Tetragonal BaVMnP2 from first principles

BaVMnP2 was derived from SrVMnP2 (I-4m2) by replacing Sr by Ba.

How was it computed?
We optimised the atoms and lattice with plane-wave PBEsol in VASP, keeping the symmetry. For comparison we relaxed it with the machine-learned potential PET-OMat-S and r2SCAN (our DFT code).

Computing times, on virtual CPUs of a shared AMD EPYC server
Method | k-points | One run
PBEsol (VASP) | 10×10×10 | not given
r2SCAN (our DFT code) | 10×10×10 | 1.8 min on 1 CPU
HSE06 (VASP) | 8×8×8 | not given
PET-OMat-S | n/a | under 1 s on 1 CPU
PBEsol+DMFT (w2dynamics) | 12×12×12 | not given
One run is the wall time to compute the 5-atom cell from scratch, at fixed geometry with those k-points, plus any analysis of its bands, orbitals and charges, which differs between methods. HSE06 (VASP) takes its exact exchange from every second k-point along each axis. DMFT's k-points and times are for primitive cells, which can have fewer atoms, and one run covers its bands and all the iterations of its loop.

The formation energy's elemental references include antiferromagnetic fcc Mn and orthorhombic P. The density of states is a broadened average over interpolated bands, and can be 20% or more from the value at the Fermi level itself. Bulk BaVMnP2 was computed with parallel spins. At its relaxed geometry under PBEsol, one antiparallel start ends within 15 meV per magnetic atom, so the true order is left open.

Where are the atoms?
The crystal is tetragonal (I-4m2). Its primitive cell in extended XYZ format, in Å:
5
Lattice="0 -3.7796 0 -3.7796 0 0 1.8898 -1.8898 -6.5282" pbc="T T T"
P -1.89 -1.89 -1.89
P 0 -3.78 -4.638
V 0 -1.89 -3.264
Mn -1.89 -3.78 -3.264
Ba 0 0 0

What is known of its stability?
At 0 K, rVV10 in our DFT code finds no imaginary vibration at the zone centre.

What does the calculation predict?
Property | Method and value
Formation energy (eV/atom) | PET-OMat-S gives −0.816
Spin moment per atom (μB) | r2SCAN gives 0.86
Volume per atom (Å³) | PET-OMat-S gives 20.10
Bulk modulus (GPa) | PET-OMat-S gives 56
Density of states at E_F (states/eV per atom) | r2SCAN gives 0.55

The hybrid HSE06 in our DFT code has no result, as its electronic state failed the program's own checks. The hybrid HSE12s in our DFT code has no result, as its electronic state failed the program's own checks. Dynamical mean-field theory (PBEsol+DMFT in w2dynamics; U = 6 eV and J = 0.76 eV on Mn d; U = 4.9 eV and J = 0.64 eV on V d; a static U of 2 eV on P p) describes the paramagnet at 600 K. Such results depend on U and J, and some true Mott insulators stay metals. The paramagnet is a bad metal, in which d electrons of Mn scatter too strongly to form quasiparticles, so it has no mass enhancement. It has unscreened d moments of up to 1.9 μB.